Relaxed structures: GeSb2Se4

Sheets with different numbers of (0001) layers were taken from layered GeSb2Se4, stacked as in the bulk. Each sheet stands free in vacuum, and its atoms and in-plane lattice relaxed.

A sheet of GeSb2Se4 (R3m), 2 layers, relaxed in rev-vdW-DF2 (Quantum ESPRESSO) (doubtful):
14
Lattice="3.9971 0 0 -1.9986 3.4616 0 0 0 36.3916" pbc="T T F"
Se 0 0 6.356
Ge 0 2.308 7.623
Se 1.999 1.154 9.844
Sb 0 0 11.445
Se 0 2.308 13.341
Sb 1.999 1.154 15.262
Se 0 0 16.841
Se 0 2.308 19.547
Ge 1.999 1.154 20.828
Se 0 0 23.019
Sb 0 2.308 24.627
Se 1.999 1.154 26.515
Sb 0 0 28.442
Se 0 2.308 30.004
